Relaxed structures: Pb5CdSn2Se8

In Pb5CdSn2Se8, every Se atom was replaced by S or Te. Each began in the structure of Pb5CdSn2Se8, and the atoms and the lattice relaxed within its symmetry.

Pb5CdSn2Se8 (Cm), relaxed in PBEsol (GPAW):
{"group": "Cm", "cell": {"a": 27.722, "b": 4.245, "c": 7.375, "beta": 95.1}, "sites": [["Cd", "2a", 0.2515, 0, 0.7506], ["Pb", "2a", 0.1269, 0.5, 0.8734], ["Pb", "2a", 0.1281, 0, 0.3785], ["Pb", "2a", 0.2517, 0.5, 0.2509], ["Pb", "2a", 0.4982, 0, 0.4974], ["Pb", "2a", 0.4984, 0.5, 0.0011], ["Se", "2a", 0.0616, 0, 0.6817], ["Se", "2a", 0.0644, 0.5, 0.1942], ["Se", "2a", 0.1912, 0, 0.0501], ["Se", "2a", 0.1951, 0.5, 0.5807], ["Se", "2a", 0.309, 0.5, 0.9197], ["Se", "2a", 0.3127, 0, 0.4524], ["Se", "2a", 0.432, 0.5, 0.3039], ["Se", "2a", 0.4346, 0, 0.8172], ["Sn", "2a", 0.3723, 0, 0.1208], ["Sn", "2a", 0.3724, 0.5, 0.6274]]}

Pb5CdSn2Se8 (Cm), relaxed in N12 (VASP):
{"group": "Cm", "cell": {"a": 27.933, "b": 4.279, "c": 7.449, "beta": 94.97}, "sites": [["Cd", "2a", 0.2517, 0, 0.7506], ["Pb", "2a", 0.1273, 0, 0.3792], ["Pb", "2a", 0.1278, 0.5, 0.8726], ["Pb", "2a", 0.2517, 0.5, 0.2518], ["Pb", "2a", 0.4975, 0.5, 0.0015], ["Pb", "2a", 0.4995, 0, 0.4955], ["Se", "2a", 0.0619, 0, 0.6801], ["Se", "2a", 0.0641, 0.5, 0.195], ["Se", "2a", 0.1917, 0, 0.0485], ["Se", "2a", 0.1944, 0.5, 0.5792], ["Se", "2a", 0.3092, 0.5, 0.9193], ["Se", "2a", 0.3116, 0, 0.4577], ["Se", "2a", 0.4325, 0.5, 0.3014], ["Se", "2a", 0.4342, 0, 0.8203], ["Sn", "2a", 0.3702, 0.5, 0.63], ["Sn", "2a", 0.3748, 0, 0.1171]]}

Pb5CdSn2S8 (Cm), relaxed in PBEsol (GPAW):
{"group": "Cm", "cell": {"a": 26.695, "b": 4.101, "c": 7.154, "beta": 94.9}, "sites": [["Cd", "2a", 0.2514, 0, 0.751], ["Pb", "2a", 0.1278, 0.5, 0.8728], ["Pb", "2a", 0.1278, 0, 0.3793], ["Pb", "2a", 0.2522, 0.5, 0.2516], ["Pb", "2a", 0.4983, 0, 0.4966], ["Pb", "2a", 0.4983, 0.5, 0.0008], ["S", "2a", 0.0619, 0, 0.678], ["S", "2a", 0.0641, 0.5, 0.1971], ["S", "2a", 0.192, 0, 0.0471], ["S", "2a", 0.1949, 0.5, 0.5808], ["S", "2a", 0.3091, 0.5, 0.9167], ["S", "2a", 0.3117, 0, 0.4596], ["S", "2a", 0.4321, 0.5, 0.2987], ["S", "2a", 0.4339, 0, 0.8226], ["Sn", "2a", 0.3709, 0.5, 0.6293], ["Sn", "2a", 0.3734, 0, 0.118]]}

Pb5CdSn2Te8 (Cm), relaxed in PBEsol (GPAW):
{"group": "Cm", "cell": {"a": 29.338, "b": 4.485, "c": 7.762, "beta": 95.23}, "sites": [["Cd", "2a", 0.2483, 0.5, 0.2491], ["Pb", "2a", 0.001, 0, 0.9993], ["Pb", "2a", 0.0027, 0.5, 0.502], ["Pb", "2a", 0.2486, 0, 0.7494], ["Pb", "2a", 0.3712, 0.5, 0.6224], ["Pb", "2a", 0.3744, 0, 0.1262], ["Sn", "2a", 0.1262, 0, 0.3741], ["Sn", "2a", 0.1288, 0.5, 0.877], ["Te", "2a", 0.0654, 0.5, 0.1848], ["Te", "2a", 0.0677, 0, 0.6939], ["Te", "2a", 0.1869, 0.5, 0.5511], ["Te", "2a", 0.1901, 0, 0.0767], ["Te", "2a", 0.3055, 0, 0.421], ["Te", "2a", 0.3093, 0.5, 0.9485], ["Te", "2a", 0.4359, 0, 0.8074], ["Te", "2a", 0.4383, 0.5, 0.3171]]}

Pb5CdSn2Te8 (Cm), relaxed in N12 (VASP):
{"group": "Cm", "cell": {"a": 29.86, "b": 4.505, "c": 7.915, "beta": 96.39}, "sites": [["Cd", "2a", 0.2458, 0, 0.7821], ["Pb", "2a", 0.1247, 0.5, 0.8819], ["Pb", "2a", 0.1256, 0, 0.3873], ["Pb", "2a", 0.2509, 0.5, 0.2618], ["Pb", "2a", 0.4965, 0, 0.5026], ["Pb", "2a", 0.4966, 0.5, 0.0031], ["Sn", "2a", 0.3713, 0, 0.1282], ["Sn", "2a", 0.3721, 0.5, 0.6314], ["Te", "2a", 0.0629, 0, 0.6766], ["Te", "2a", 0.0661, 0.5, 0.1847], ["Te", "2a", 0.1899, 0, 0.0602], ["Te", "2a", 0.1978, 0.5, 0.5764], ["Te", "2a", 0.3101, 0.5, 0.9064], ["Te", "2a", 0.3184, 0, 0.4254], ["Te", "2a", 0.4341, 0.5, 0.2922], ["Te", "2a", 0.4371, 0, 0.7999]]}

Pb5CdSn2S8 (Cm), held on the lattice of Pb5CdSn2Se8, relaxed in r2SCAN (VASP):
{"group": "Cm", "cell": {"a": 28.094, "b": 4.302, "c": 7.494, "beta": 94.94}, "sites": [["Cd", "2a", 0.2633, 0, 0.8126], ["Pb", "2a", 0.0005, 0, 0.9949], ["Pb", "2a", 0.0075, 0.5, 0.4779], ["Pb", "2a", 0.1264, 0, 0.3644], ["Pb", "2a", 0.1361, 0.5, 0.8548], ["Pb", "2a", 0.2525, 0.5, 0.3073], ["S", "2a", 0.0543, 0.5, 0.1677], ["S", "2a", 0.0646, 0, 0.6321], ["S", "2a", 0.1792, 0.5, 0.5323], ["S", "2a", 0.1929, 0, 0.0039], ["S", "2a", 0.2952, 0, 0.5023], ["S", "2a", 0.3129, 0.5, 0.9299], ["S", "2a", 0.4217, 0, 0.8377], ["S", "2a", 0.4401, 0.5, 0.2637], ["Sn", "2a", 0.369, 0.5, 0.6756], ["Sn", "2a", 0.3839, 0, 0.1429]]}

Pb5CdSn2S8 (Cm), held on the lattice of Pb5CdSn2Se8, relaxed in PBEsol (GPAW):
{"group": "Cm", "cell": {"a": 27.718, "b": 4.245, "c": 7.374, "beta": 95.09}, "sites": [["Cd", "2a", 0.2621, 0, 0.8057], ["Pb", "2a", 0.006, 0.5, 0.4785], ["Pb", "2a", 0.1266, 0, 0.371], ["Pb", "2a", 0.1339, 0.5, 0.8596], ["Pb", "2a", 0.2518, 0.5, 0.2934], ["Pb", "2a", 0.4999, 0.5, 0.9948], ["S", "2a", 0.0563, 0.5, 0.1686], ["S", "2a", 0.064, 0, 0.6463], ["S", "2a", 0.1814, 0.5, 0.54], ["S", "2a", 0.1935, 0, 0.0136], ["S", "2a", 0.298, 0, 0.4966], ["S", "2a", 0.3122, 0.5, 0.9319], ["S", "2a", 0.4246, 0, 0.828], ["S", "2a", 0.4385, 0.5, 0.2748], ["Sn", "2a", 0.3686, 0.5, 0.6638], ["Sn", "2a", 0.3825, 0, 0.1335]]}

Pb5CdSn2S8 (Cm), held on the lattice of Pb5CdSn2Se8, relaxed in N12 (VASP):
{"group": "Cm", "cell": {"a": 27.932, "b": 4.279, "c": 7.45, "beta": 94.98}, "sites": [["Cd", "2a", 0.235, 0.5, 0.1805], ["Pb", "2a", 0.0001, 0, 0.0041], ["Pb", "2a", 0.2477, 0, 0.6865], ["Pb", "2a", 0.3626, 0, 0.1491], ["Pb", "2a", 0.375, 0.5, 0.6392], ["Pb", "2a", 0.4918, 0, 0.5252], ["S", "2a", 0.0602, 0, 0.7359], ["S", "2a", 0.0782, 0.5, 0.1632], ["S", "2a", 0.1866, 0, 0.0645], ["S", "2a", 0.2052, 0.5, 0.4928], ["S", "2a", 0.3066, 0.5, 0.9999], ["S", "2a", 0.3226, 0, 0.4746], ["S", "2a", 0.4357, 0.5, 0.3706], ["S", "2a", 0.4462, 0, 0.8359], ["Sn", "2a", 0.1154, 0.5, 0.8582], ["Sn", "2a", 0.1311, 0, 0.3198]]}
